Si4GeSn3 (P3m1)

The starting structure is that of Si (P6_3/mmc), with 1/8 of the Si replaced by Ge and 3/8 of the Si replaced by Sn in one ordered arrangement.

Method
We optimised the atoms and lattice with plane-wave r2SCAN in VASP, keeping the symmetry. For comparison we relaxed it with the machine-learned potential PET-OMAD-S.

Computing times, on virtual CPUs of a shared AMD EPYC server
Method | k-points | One run
r2SCAN (VASP) | 11×11×3 | not given
r2SCAN (GPAW) | 11×11×3 | 3.5 min on 8 CPUs
rMS-RPBEl (VASP) | 11×11×3 | not given
MS2 (VASP) | 11×11×3 | not given
HSE06 (VASP) | 12×12×4 | not given
PET-OMAD-S | n/a | under 1 s on 1 CPU
One run is the wall time to compute the 8-atom cell from scratch, at fixed geometry with those k-points, plus any analysis of its bands, orbitals and charges, which differs between methods. HSE06 (VASP) takes its exact exchange from every second k-point along each axis.

The density of states is a broadened average over interpolated bands, and can be 20% or more from the value at the Fermi level itself.

Properties
Property | r2SCAN | PET-OMAD-S
Formation energy (eV/atom) | 0.141 | 0.126
Bulk modulus (GPa) | n/a | 61
Density of states within 0.4 eV of E_F (states/eV per atom) | 0.03 | n/a

Stability
At 0 K, PET-OMAD-S finds no imaginary vibration in a supercell of 32 atoms. In r2SCAN it is unstable against its elements.

Structure
data_Si4GeSn3
_symmetry_space_group_name_H-M 'P3m1'
_symmetry_Int_Tables_number 156
_cell_length_a 4.166
_cell_length_b 4.166
_cell_length_c 13.666
_cell_angle_alpha 90
_cell_angle_beta 90
_cell_angle_gamma 120
loop_
_atom_site_label
_atom_site_fract_x
_atom_site_fract_y
_atom_site_fract_z
Si1 0 0 0.5955
Si2 0 0 0.0817
Si3 0 0 0.9104
Si4 0.6667 0.3333 0.3393
Ge1 0.3333 0.6667 0.8573
Sn1 0 0 0.4057
Sn2 0.3333 0.6667 0.6618
Sn3 0.6667 0.3333 0.1484